Relaxed structures: HfNb2P

Biaxial strain was applied to HfNb2P in the (001) plane. Positive strain is tensile. Indices refer to the conventional cell of the ordered crystal (Cmcm). The atoms and the rest of the lattice relaxed, so that the only stress is the imposed one.

HfNb2P (Cmcm), +1.5% biaxial strain in the (001) plane, relaxed in r2SCAN (VASP):
{"group": "Cmcm", "cell": {"a": 3.557, "b": 10.04, "c": 7.921}, "sites": [["Hf", "4c", 0, 0.0417, 0.75], ["Nb", "8f", 0, 0.3502, 0.5541], ["P", "4c", 0, 0.2463, 0.25]]}

HfNb2P (Cmcm), +1.5% biaxial strain in the (001) plane, relaxed in PBEsol (VASP):
{"group": "Cmcm", "cell": {"a": 3.533, "b": 9.954, "c": 7.858}, "sites": [["Hf", "4c", 0, 0.0419, 0.75], ["Nb", "8f", 0, 0.3509, 0.5542], ["P", "4c", 0, 0.2461, 0.25]]}

HfNb2P (Cmcm), +3% biaxial strain in the (001) plane, relaxed in r2SCAN (VASP):
{"group": "Cmcm", "cell": {"a": 3.61, "b": 10.188, "c": 7.838}, "sites": [["Hf", "4c", 0, 0.041, 0.25], ["Nb", "8f", 0, 0.3494, 0.055], ["P", "4c", 0, 0.2471, 0.75]]}

HfNb2P (Cmcm), +3% biaxial strain in the (001) plane, relaxed in PBEsol (VASP):
{"group": "Cmcm", "cell": {"a": 3.585, "b": 10.102, "c": 7.774}, "sites": [["Hf", "4c", 0, 0.0414, 0.75], ["Nb", "8f", 0, 0.3502, 0.555], ["P", "4c", 0, 0.2466, 0.25]]}

HfNb2P (Cmcm), +4.5% biaxial strain in the (001) plane, relaxed in r2SCAN (VASP):
{"group": "Cmcm", "cell": {"a": 3.662, "b": 10.336, "c": 7.758}, "sites": [["Hf", "4c", 0, 0.0403, 0.75], ["Nb", "8f", 0, 0.3487, 0.5559], ["P", "4c", 0, 0.2474, 0.25]]}

HfNb2P (Cmcm), +4.5% biaxial strain in the (001) plane, relaxed in PBEsol (VASP):
{"group": "Cmcm", "cell": {"a": 3.637, "b": 10.249, "c": 7.691}, "sites": [["Hf", "4c", 0, 0.041, 0.25], ["Nb", "8f", 0, 0.3497, 0.0559], ["P", "4c", 0, 0.2465, 0.75]]}

HfNb2P (Cmcm), +4.5% biaxial strain in the (001) plane, other dimensions held, relaxed in r2SCAN (VASP):
{"group": "Cmcm", "cell": {"a": 3.662, "b": 10.336, "c": 8.009}, "sites": [["Hf", "4c", 0, 0.0402, 0.75], ["Nb", "8f", 0, 0.3477, 0.5551], ["P", "4c", 0, 0.2473, 0.25]]}

HfNb2P (Cmcm), +4.5% biaxial strain in the (001) plane, other dimensions held, relaxed in PBEsol (VASP):
{"group": "Cmcm", "cell": {"a": 3.637, "b": 10.249, "c": 7.945}, "sites": [["Hf", "4c", 0, 0.0407, 0.25], ["Nb", "8f", 0, 0.3484, 0.0552], ["P", "4c", 0, 0.2468, 0.75]]}
